Crystal record: Ba2AuCu (Amm2)

This crystal was built from Ca2AuCu (Amm2) by replacing Ca by Ba.

How was it computed?
Structure relaxed by r2SCAN in our DFT code. Relaxed separately: PBEsol (our DFT code).

Computing times, on virtual CPUs of a shared AMD EPYC server
Method | k-points | One run
r2SCAN (our DFT code) | 9×10×10 | 3.4 min on 1 CPU
PBEsol (our DFT code) | 9×10×10 | 2.2 min on 1 CPU
LAK (VASP) | 9×10×10 | not given
OFR2 (VASP) | 9×10×10 | not given
HSE06 (our DFT code) | 7×8×8 | 4.7 min on 6 CPUs
HSEsol+SOC (our DFT code) | 7×8×8 | 7.6 min on 16 CPUs
One run is the wall time to compute the 4-atom cell from scratch, at fixed geometry with those k-points, plus any analysis of its bands, orbitals and charges, which differs between methods.

The plasma energy is the unscreened one, from the bands' slopes on the Fermi surface, which was sampled on a fine grid of its own, and not on the k-mesh. It is not the plasmon's energy, which is shifted by transitions between bands. Among metals that have been measured, Drude fits to optical data mostly come within 10% of such values for simple and noble metals. They are up to about 40% lower for transition metals and their compounds, and lower still for strongly correlated ones. The mean over directions is a root mean square. Spin-orbit coupling can matter with Au: in tests on metals with 5d elements, it lowered the plasma energy by 5% typically and 17% at most. The resistivity is only the part that phonons cause in a perfect, ordered crystal, by the Boltzmann equation with harmonic phonons and no thermal expansion. In tests, half of 74 compounds measured 1.1 to 2 times r2SCAN's value, or 1.2 to 2.1 times PBEsol's, in part from their defects. A quarter measured more, carbides often several times as much, and a few about a third less than was computed. Spin-orbit coupling is left out, and can matter with Au: in tests with Ta, W, Re, Ir and Pt, leaving it out put the resistivity 4 to 36% low. The mean over directions is the inverse of the mean conductivity, and is near a polycrystal's value.

Where are the atoms?
{"space_group": "Amm2 (No. 38)", "abc_angstrom": [4.669, 4.609, 12.347], "angles": [90, 90, 90], "sites": [["Ba", "2a", 0, 0, 0.0046], ["Ba", "2b", 0.5, 0, 0.2803], ["Cu", "2a", 0, 0, 0.6977], ["Au", "2b", 0.5, 0, 0.5819]]}

What does the calculation predict?
Property | r2SCAN | PBEsol
Formation energy (eV/atom) | −0.388 | −0.335
Volume per atom (Å³) | 33.21 | 31.38
Resistivity from phonons at 300 K (mean over directions), in μΩ cm | 37.0 | 33.2
Drude plasma energy (mean over directions), in eV | 3.56 | 3.63

It has no band gap in r2SCAN. It has none in HSE06 or HSEsol+SOC either.

What is known of its stability?
At 0 K, r2SCAN finds no imaginary vibration in a supercell of 108 atoms.